Relaxed structures: B4P2AsSb

In B4P2AsSb, a fraction x of the Sb atoms was replaced by Bi. Every composition used one cell of 24 atoms with 3 of these sites, and the atoms and the lattice relaxed.

B12P6As3BiSb2 (Pm), relaxed in PBEsol (VASP):
{"group": "Pm", "cell": {"a": 5.861, "b": 6.746, "c": 8.267, "beta": 90.41}, "sites": [["As", "1a", 0.1644, 0, 0.6685], ["As", "1a", 0.4974, 0, 0.0012], ["As", "1a", 0.8315, 0, 0.3336], ["B", "1a", 0.1681, 0, 0.4172], ["B", "1a", 0.5024, 0, 0.7487], ["B", "1a", 0.8339, 0, 0.0819], ["B", "1b", 0.1977, 0.5, 0.401], ["B", "1b", 0.5327, 0.5, 0.7279], ["B", "1b", 0.8731, 0.5, 0.0693], ["B", "2c", 0.3128, 0.2283, 0.094], ["B", "2c", 0.6509, 0.234, 0.4237], ["B", "2c", 0.9846, 0.2349, 0.7583], ["Bi", "1b", 0.4999, 0.5, 0], ["P", "2c", 0.3322, 0.2414, 0.3345], ["P", "2c", 0.6676, 0.2422, 0.6653], ["P", "2c", 0.9999, 0.2414, 0.0004], ["Sb", "1b", 0.1681, 0.5, 0.6654], ["Sb", "1b", 0.835, 0.5, 0.3331]]}

B12P6As3Bi2Sb (Pm), relaxed in PBEsol (VASP):
{"group": "Pm", "cell": {"a": 5.881, "b": 6.766, "c": 8.292, "beta": 90.49}, "sites": [["As", "1a", 0.1642, 0, 0.6672], ["As", "1a", 0.4979, 0, 0.0011], ["As", "1a", 0.8305, 0, 0.3354], ["B", "1a", 0.1674, 0, 0.415], ["B", "1a", 0.4997, 0, 0.7503], ["B", "1a", 0.8349, 0, 0.0837], ["B", "1b", 0.208, 0.5, 0.3962], ["B", "1b", 0.5396, 0.5, 0.7358], ["B", "1b", 0.866, 0.5, 0.0611], ["B", "2c", 0.3183, 0.2342, 0.0905], ["B", "2c", 0.6468, 0.2285, 0.4275], ["B", "2c", 0.9798, 0.2275, 0.7596], ["Bi", "1b", 0.167, 0.5, 0.667], ["Bi", "1b", 0.8336, 0.5, 0.3326], ["P", "2c", 0.3343, 0.241, 0.3323], ["P", "2c", 0.6655, 0.2402, 0.6681], ["P", "2c", 0.9998, 0.2411, 0.9997], ["Sb", "1b", 0.5022, 0.5, 0.9989]]}

B4P2AsBi (Pmm2), relaxed in r2SCAN (VASP):
{"group": "Pmm2", "cell": {"a": 3.395, "b": 6.808, "c": 4.854}, "sites": [["As", "1c", 0.5, 0, 0.5049], ["B", "1a", 0, 0, 0.251], ["B", "1b", 0, 0.5, 0.1888], ["B", "2h", 0.5, 0.2277, 0.7785], ["Bi", "1d", 0.5, 0.5, 0.498], ["P", "2g", 0, 0.2402, 0.0002]]}

B4P2AsBi (Pmm2), relaxed in PBEsol (VASP):
{"group": "Pmm2", "cell": {"a": 3.383, "b": 6.785, "c": 4.837}, "sites": [["As", "1c", 0.5, 0, 0.504], ["B", "1a", 0, 0, 0.2502], ["B", "1b", 0, 0.5, 0.188], ["B", "2h", 0.5, 0.2277, 0.7793], ["Bi", "1d", 0.5, 0.5, 0.4988], ["P", "2g", 0, 0.2399, 0.0003]]}
